Relaxed structures: TiReSe4

Hydrostatic pressure was applied to TiReSe4. The atoms and the lattice relaxed at each pressure.

TiReSe4 (P-6m2), at 0.5 GPa, spin-polarized, relaxed in PBE+D3(BJ) (VASP):
{"group": "P-6m2", "cell": {"a": 3.388, "c": 12.102}, "sites": [["Re", "1c", "1/3", "2/3", 0], ["Se", "2h", "1/3", "2/3", 0.3659], ["Se", "2i", "2/3", "1/3", 0.1314], ["Ti", "1f", "2/3", "1/3", 0.5]]}

TiReSe4 (P-6m2), at 1 GPa, spin-polarized, relaxed in PBE+D3(BJ) (VASP):
{"group": "P-6m2", "cell": {"a": 3.38, "c": 12.045}, "sites": [["Re", "1c", "1/3", "2/3", 0], ["Se", "2h", "1/3", "2/3", 0.3653], ["Se", "2i", "2/3", "1/3", 0.1323], ["Ti", "1f", "2/3", "1/3", 0.5]]}

TiReSe4 (P-6m2), at 1.5 GPa, spin-polarized, relaxed in PBE+D3(BJ) (VASP):
{"group": "P-6m2", "cell": {"a": 3.371, "c": 11.996}, "sites": [["Re", "1c", "1/3", "2/3", 0], ["Se", "2h", "1/3", "2/3", 0.3647], ["Se", "2i", "2/3", "1/3", 0.1332], ["Ti", "1f", "2/3", "1/3", 0.5]]}

TiReSe4 (P-6m2), at 2 GPa, spin-polarized, relaxed in PBE+D3(BJ) (VASP):
{"group": "P-6m2", "cell": {"a": 3.363, "c": 11.951}, "sites": [["Re", "1c", "1/3", "2/3", 0], ["Se", "2h", "1/3", "2/3", 0.3641], ["Se", "2i", "2/3", "1/3", 0.134], ["Ti", "1f", "2/3", "1/3", 0.5]]}
